Relaxed structures: MgO2

In MgO2, one Mg atom in 16 was replaced by Ni, Ga or Au. All runs used one cell of 48 atoms, in which the atoms and the lattice relaxed.

Ni substituting for Mg in MgO2 (Pa-3), 1 in 16, spin-polarized, relaxed in r2SCAN:
{"group": "R-3", "cell": {"a": 13.656, "c": 8.37}, "sites": [["Mg", "9e", 0, 0.5, 0], ["Mg", "18f", 0, 0.2495, 0.9995], ["Mg", "18f", 0.0828, 0.1663, 0.6671], ["Ni", "3a", 0, 0, 0], ["O", "6c", 0, 0, 0.4112], ["O", "18f", 0.0001, 0.5001, 0.4111], ["O", "18f", 0.0238, 0.6369, 0.1372], ["O", "18f", 0.0245, 0.1357, 0.136], ["O", "18f", 0.0293, 0.2202, 0.4701], ["O", "18f", 0.0539, 0.8574, 0.1966]]}

Ni substituting for Mg in MgO2 (Pa-3), 1 in 16, spin-polarized, relaxed in PBEsol:
{"group": "R-3", "cell": {"a": 13.667, "c": 8.379}, "sites": [["Mg", "9e", 0, 0.5, 0], ["Mg", "18f", 0, 0.2493, 0.9995], ["Mg", "18f", 0.0826, 0.1661, 0.6673], ["Ni", "3a", 0, 0, 0], ["O", "6c", 0, 0, 0.4117], ["O", "18f", 0.0002, 0.5001, 0.4116], ["O", "18f", 0.0239, 0.637, 0.1374], ["O", "18f", 0.0248, 0.1348, 0.1351], ["O", "18f", 0.029, 0.2204, 0.4702], ["O", "18f", 0.0542, 0.8577, 0.1965]]}

Ni substituting for Mg in MgO2 (Pa-3), 1 in 16, spin-polarized, relaxed in r2SCAN+rVV10:
{"group": "R-3", "cell": {"a": 13.617, "c": 8.346}, "sites": [["Mg", "9e", 0, 0.5, 0], ["Mg", "18f", 0, 0.2495, 0.9996], ["Mg", "18f", 0.0828, 0.1663, 0.667], ["Ni", "3a", 0, 0, 0], ["O", "6c", 0, 0, 0.411], ["O", "18f", 0.0001, 0.5001, 0.4109], ["O", "18f", 0.0236, 0.6368, 0.1372], ["O", "18f", 0.0243, 0.1356, 0.1359], ["O", "18f", 0.0293, 0.2202, 0.47], ["O", "18f", 0.0539, 0.8572, 0.1967]]}

Ni substituting for Mg in MgO2 (Pa-3), 1 in 16, spin-polarized, relaxed in HSE06:
{"group": "R-3", "cell": {"a": 13.657, "c": 8.37}, "sites": [["Mg", "9e", 0, 0.5, 0], ["Mg", "18f", 0, 0.2497, 0.9996], ["Mg", "18f", 0.0829, 0.1664, 0.667], ["Ni", "3a", 0, 0, 0], ["O", "6c", 0, 0, 0.4129], ["O", "18f", 0.0001, 0.5, 0.4128], ["O", "18f", 0.025, 0.6375, 0.1378], ["O", "18f", 0.0256, 0.1368, 0.1369], ["O", "18f", 0.0288, 0.2208, 0.4708], ["O", "18f", 0.0544, 0.8585, 0.1959]]}

Ga substituting for Mg in MgO2 (Pa-3), 1 in 16, spin-polarized, relaxed in r2SCAN:
{"group": "R-3", "cell": {"a": 13.684, "c": 8.376}, "sites": [["Ga", "3a", 0, 0, 0], ["Mg", "9e", 0, 0.5, 0], ["Mg", "18f", 0.0006, 0.7502, 0.0012], ["Mg", "18f", 0.0824, 0.1669, 0.6662], ["O", "6c", 0, 0, 0.4111], ["O", "18f", 0.0001, 0.5007, 0.4111], ["O", "18f", 0.0206, 0.1313, 0.132], ["O", "18f", 0.0235, 0.6363, 0.138], ["O", "18f", 0.0286, 0.2201, 0.4689], ["O", "18f", 0.0523, 0.8542, 0.1983]]}

Ga substituting for Mg in MgO2 (Pa-3), 1 in 16, spin-polarized, relaxed in PBEsol:
{"group": "R-3", "cell": {"a": 13.702, "c": 8.389}, "sites": [["Ga", "3a", 0, 0, 0], ["Mg", "9e", 0, 0.5, 0], ["Mg", "18f", 0.0006, 0.7502, 0.0013], ["Mg", "18f", 0.0823, 0.1669, 0.6662], ["O", "6c", 0, 0, 0.4117], ["O", "18f", 0.0001, 0.5007, 0.4117], ["O", "18f", 0.0211, 0.1317, 0.1323], ["O", "18f", 0.0239, 0.6365, 0.1382], ["O", "18f", 0.0284, 0.2202, 0.4689], ["O", "18f", 0.0525, 0.8547, 0.1981]]}

Ga substituting for Mg in MgO2 (Pa-3), 1 in 16, spin-polarized, relaxed in r2SCAN+rVV10:
{"group": "R-3", "cell": {"a": 13.644, "c": 8.35}, "sites": [["Ga", "3a", 0, 0, 0], ["Mg", "9e", 0, 0.5, 0], ["Mg", "18f", 0.0007, 0.7503, 0.0011], ["Mg", "18f", 0.0824, 0.1669, 0.6662], ["O", "6c", 0, 0, 0.4109], ["O", "18f", 0.0001, 0.5007, 0.4109], ["O", "18f", 0.02, 0.131, 0.1318], ["O", "18f", 0.0234, 0.6363, 0.1378], ["O", "18f", 0.0287, 0.22, 0.4688], ["O", "18f", 0.0522, 0.8542, 0.1982]]}

Ga substituting for Mg in MgO2 (Pa-3), 1 in 16, spin-polarized, relaxed in HSE06:
{"group": "R-3", "cell": {"a": 13.728, "c": 8.413}, "sites": [["Ga", "3a", 0, 0, 0], ["Mg", "9e", 0, 0.5, 0], ["Mg", "18f", 0.0002, 0.2515, 0.9988], ["Mg", "18f", 0.0834, 0.1673, 0.6651], ["O", "6c", 0, 0, 0.4129], ["O", "18f", 0.0003, 0.5004, 0.5869], ["O", "18f", 0.0255, 0.6374, 0.1386], ["O", "18f", 0.0272, 0.1431, 0.1428], ["O", "18f", 0.0292, 0.2209, 0.471], ["O", "18f", 0.054, 0.8562, 0.1979]]}

Au substituting for Mg in MgO2 (Pa-3), 1 in 16, spin-polarized, relaxed in r2SCAN:
{"group": "R-3", "cell": {"a": 13.766, "c": 8.457}, "sites": [["Au", "3a", 0, 0, 0], ["Mg", "9e", 0, 0.5, 0], ["Mg", "18f", 0.0005, 0.2525, 0.9981], ["Mg", "18f", 0.0837, 0.1676, 0.6639], ["O", "6c", 0, 0, 0.4116], ["O", "18f", 0.0009, 0.5009, 0.5882], ["O", "18f", 0.0249, 0.637, 0.1389], ["O", "18f", 0.0278, 0.15, 0.1496], ["O", "18f", 0.0303, 0.2204, 0.4711], ["O", "18f", 0.0537, 0.8541, 0.1998]]}

Au substituting for Mg in MgO2 (Pa-3), 1 in 16, spin-polarized, relaxed in PBEsol:
{"group": "R-3", "cell": {"a": 13.775, "c": 8.47}, "sites": [["Au", "3a", 0, 0, 0], ["Mg", "9e", 0, 0.5, 0], ["Mg", "18f", 0.0005, 0.2524, 0.998], ["Mg", "18f", 0.0836, 0.1674, 0.664], ["O", "6c", 0, 0, 0.4122], ["O", "18f", 0.0008, 0.501, 0.5877], ["O", "18f", 0.025, 0.6369, 0.1393], ["O", "18f", 0.0283, 0.1496, 0.1493], ["O", "18f", 0.03, 0.2205, 0.4712], ["O", "18f", 0.0538, 0.8541, 0.1999]]}

Au substituting for Mg in MgO2 (Pa-3), 1 in 16, spin-polarized, relaxed in r2SCAN+rVV10:
{"group": "R-3", "cell": {"a": 13.725, "c": 8.433}, "sites": [["Au", "3a", 0, 0, 0], ["Mg", "9e", 0, 0.5, 0], ["Mg", "18f", 0.0005, 0.2525, 0.998], ["Mg", "18f", 0.0837, 0.1676, 0.6639], ["O", "6c", 0, 0, 0.4114], ["O", "18f", 0.0009, 0.501, 0.5884], ["O", "18f", 0.0248, 0.6368, 0.139], ["O", "18f", 0.0276, 0.15, 0.1496], ["O", "18f", 0.0304, 0.2203, 0.471], ["O", "18f", 0.0535, 0.8539, 0.1998]]}
